Relaxed structures: Ge

One point defect at a time was put into pure Ge: Ge vacancy; Ge interstitial; B interstitial. The perfect cell has 32 atoms. Its lattice was held, and the atoms relaxed.

A neutral Ge vacancy in Ge (Pm-3m), 32-atom cell, relaxed in r2SCAN (VASP):
{"group": "Im-3m", "cell": {"a": 10.716}, "sites": [["Ge", "6b", 0, 0, 0.5], ["Ge", "8c", 0.25, 0.25, 0.25], ["Ge", "12d", 0, 0.25, 0.5], ["Ge", "12e", 0, 0, 0.2589], ["Ge", "24h", 0, 0.2454, 0.2454]]}

A neutral Ge interstitial in Ge (Pm-3m), 32-atom cell, relaxed in r2SCAN (VASP):
{"group": "Im-3m", "cell": {"a": 10.716}, "sites": [["Ge", "2a", 0, 0, 0], ["Ge", "16f", 0.1424, 0.1424, 0.1424], ["Ge", "48k", 0.1222, 0.3774, 0.3774]]}

A neutral Ge interstitial in Ge (Pm-3m), 32-atom cell, relaxed in PBE (GPAW):
{"group": "Im-3m", "cell": {"a": 10.844}, "sites": [["Ge", "2a", 0, 0, 0], ["Ge", "16f", 0.1421, 0.1421, 0.1421], ["Ge", "48k", 0.1217, 0.377, 0.377]]}

A neutral B interstitial in Ge (Pm-3m), 32-atom cell, relaxed in r2SCAN (VASP):
{"group": "Im-3m", "cell": {"a": 10.716}, "sites": [["B", "2a", 0, 0, 0], ["Ge", "16f", 0.1293, 0.1293, 0.1293], ["Ge", "48k", 0.1238, 0.1238, 0.3753]]}

A neutral B interstitial in Ge (Pm-3m), 32-atom cell, relaxed in PBE (GPAW):
{"group": "Im-3m", "cell": {"a": 10.844}, "sites": [["B", "2a", 0, 0, 0], ["Ge", "16f", 0.1287, 0.1287, 0.1287], ["Ge", "48k", 0.1239, 0.1239, 0.3757]]}
